Relaxed structures: LaMn2Ge2

In LaMn2Ge2, every Mn atom was replaced by Fe, Co, Ni or Ru. Each began in the structure of LaMn2Ge2, and the atoms and the lattice relaxed within its symmetry.

LaFe2Ge2 (I4/mmm), relaxed in PBEsol (Quantum ESPRESSO):
{"group": "I4/mmm", "cell": {"a": 4.081, "c": 9.988}, "sites": [["Fe", "4d", 0, 0.5, 0.25], ["Ge", "4e", 0, 0, 0.3602], ["La", "2a", 0, 0, 0]]}

LaRu2Ge2 (I4/mmm), held on the lattice of LaMn2Ge2, relaxed in PBEsol (Quantum ESPRESSO):
{"group": "I4/mmm", "cell": {"a": 3.998, "c": 10.918}, "sites": [["Ge", "4e", 0, 0, 0.3733], ["La", "2a", 0, 0, 0], ["Ru", "4d", 0, 0.5, 0.25]]}
